Relaxed structures: Si2CGe

One point defect at a time was put into Si2CGe: C vacancy; Ge vacancy; Li interstitial. The perfect cell has 32 atoms. Its lattice was held, and the atoms relaxed.

A neutral C vacancy in Si2CGe (P-4m2), 32-atom cell, relaxed in PBEsol (GPAW):
{"group": "I-42m", "cell": {"a": 9.67, "c": 10.265}, "sites": [["C", "2b", 0, 0, 0.5], ["C", "4c", 0, 0.5, 0], ["C", "8i", 0.2435, 0.2435, 0.4978], ["Ge", "16j", 0.0063, 0.2435, 0.241], ["Si", "8i", 0.1212, 0.1212, 0.0644], ["Si", "8i", 0.1228, 0.1228, 0.5994], ["Si", "16j", 0.1225, 0.3724, 0.4021]]}

A neutral Ge vacancy in Si2CGe (P-4m2), 32-atom cell, relaxed in PBEsol (GPAW):
{"group": "I-42m", "cell": {"a": 9.67, "c": 10.265}, "sites": [["C", "16j", 0.0027, 0.2486, 0.7431], ["Ge", "2b", 0, 0, 0.5], ["Ge", "4c", 0, 0.5, 0], ["Ge", "8i", 0.2226, 0.2226, 0.0027], ["Si", "8i", 0.0924, 0.0924, 0.1635], ["Si", "8i", 0.1365, 0.1365, 0.6411], ["Si", "16j", 0.1247, 0.3715, 0.8465]]}

A neutral Li interstitial in Si2CGe (P-4m2), 32-atom cell, relaxed in PBEsol (GPAW):
{"group": "I-42m", "cell": {"a": 9.67, "c": 10.265}, "sites": [["C", "4d", 0, 0.5, 0.25], ["C", "4e", 0, 0, 0.2438], ["C", "8i", 0.2475, 0.2475, 0.2484], ["Ge", "8f", 0, 0.2561, 0], ["Ge", "8g", 0, 0.2476, 0.5], ["Li", "2a", 0, 0, 0], ["Si", "8i", 0.1232, 0.1232, 0.3447], ["Si", "8i", 0.1312, 0.1312, 0.8458], ["Si", "16j", 0.1234, 0.3743, 0.6533]]}
